Relaxed structures: Cd3Zn2SSe4

In Cd3Zn2SSe4, every Zn atom was replaced by Be, Mg, Sn or Hg. Each began in the structure of Cd3Zn2SSe4, and the atoms and the lattice relaxed within its symmetry.

Cd3Zn2SSe4 (R3m), relaxed in PBEsol (VASP):
{"group": "R3m", "cell": {"a": 4.131, "c": 51.06}, "sites": [["Cd", "3a", 0, 0, 0.002], ["Cd", "3a", 0, 0, 0.198], ["Cd", "3a", 0, 0, 0.5972], ["S", "3a", 0, 0, 0.548], ["Se", "3a", 0, 0, 0.1464], ["Se", "3a", 0, 0, 0.3554], ["Se", "3a", 0, 0, 0.7507], ["Se", "3a", 0, 0, 0.9507], ["Zn", "3a", 0, 0, 0.4031], ["Zn", "3a", 0, 0, 0.7986]]}

Cd3Be2SSe4 (R3m), relaxed in PBEsol (VASP):
{"group": "R3m", "cell": {"a": 3.972, "c": 50.149}, "sites": [["Be", "3a", 0, 0, 0.2046], ["Be", "3a", 0, 0, 0.5948], ["Cd", "3a", 0, 0, 0.4036], ["Cd", "3a", 0, 0, 0.8064], ["Cd", "3a", 0, 0, 0.9951], ["S", "3a", 0, 0, 0.4531], ["Se", "3a", 0, 0, 0.0467], ["Se", "3a", 0, 0, 0.2487], ["Se", "3a", 0, 0, 0.6385], ["Se", "3a", 0, 0, 0.8586]]}

Cd3Mg2SSe4 (R3m), relaxed in PBEsol (VASP):
{"group": "R3m", "cell": {"a": 4.228, "c": 51.728}, "sites": [["Cd", "3a", 0, 0, 0.4023], ["Cd", "3a", 0, 0, 0.7994], ["Cd", "3a", 0, 0, 0.9999], ["Mg", "3a", 0, 0, 0.1996], ["Mg", "3a", 0, 0, 0.5986], ["S", "3a", 0, 0, 0.4512], ["Se", "3a", 0, 0, 0.0508], ["Se", "3a", 0, 0, 0.2493], ["Se", "3a", 0, 0, 0.6483], ["Se", "3a", 0, 0, 0.8505]]}

Cd3Sn2SSe4 (R3m), unstable to distortion according to a learned potential, relaxed in PBEsol (VASP):
{"group": "R3m", "cell": {"a": 4.223, "c": 58.42}, "sites": [["Cd", "3a", 0, 0, 0.0081], ["Cd", "3a", 0, 0, 0.4026], ["Cd", "3a", 0, 0, 0.7918], ["S", "3a", 0, 0, 0.4467], ["Se", "3a", 0, 0, 0.0539], ["Se", "3a", 0, 0, 0.2479], ["Se", "3a", 0, 0, 0.6586], ["Se", "3a", 0, 0, 0.8382], ["Sn", "3a", 0, 0, 0.196], ["Sn", "3a", 0, 0, 0.6063]]}

Cd3Hg2SSe4 (R3m), relaxed in PBEsol (VASP):
{"group": "R3m", "cell": {"a": 4.286, "c": 52.479}, "sites": [["Cd", "3a", 0, 0, 0.2027], ["Cd", "3a", 0, 0, 0.5979], ["Cd", "3a", 0, 0, 0.9986], ["Hg", "3a", 0, 0, 0.3996], ["Hg", "3a", 0, 0, 0.8012], ["S", "3a", 0, 0, 0.5497], ["Se", "3a", 0, 0, 0.1522], ["Se", "3a", 0, 0, 0.349], ["Se", "3a", 0, 0, 0.7507], ["Se", "3a", 0, 0, 0.9484]]}

Cd3Sn2SSe4 (R3m), held on the lattice of Cd3Zn2SSe4, relaxed in r2SCAN (VASP):
{"group": "R3m", "cell": {"a": 4.159, "c": 51.435}, "sites": [["Cd", "3a", 0, 0, 0.2132], ["Cd", "3a", 0, 0, 0.5978], ["Cd", "3a", 0, 0, 0.9929], ["S", "3a", 0, 0, 0.5498], ["Se", "3a", 0, 0, 0.163], ["Se", "3a", 0, 0, 0.3391], ["Se", "3a", 0, 0, 0.7525], ["Se", "3a", 0, 0, 0.9437], ["Sn", "3a", 0, 0, 0.393], ["Sn", "3a", 0, 0, 0.8051]]}

Cd3Sn2SSe4 (R3m), held on the lattice of Cd3Zn2SSe4, relaxed in PBEsol (VASP):
{"group": "R3m", "cell": {"a": 4.131, "c": 51.054}, "sites": [["Cd", "3a", 0, 0, 0.2197], ["Cd", "3a", 0, 0, 0.593], ["Cd", "3a", 0, 0, 0.9917], ["S", "3a", 0, 0, 0.5431], ["Se", "3a", 0, 0, 0.1658], ["Se", "3a", 0, 0, 0.3394], ["Se", "3a", 0, 0, 0.7543], ["Se", "3a", 0, 0, 0.9421], ["Sn", "3a", 0, 0, 0.3938], ["Sn", "3a", 0, 0, 0.8072]]}
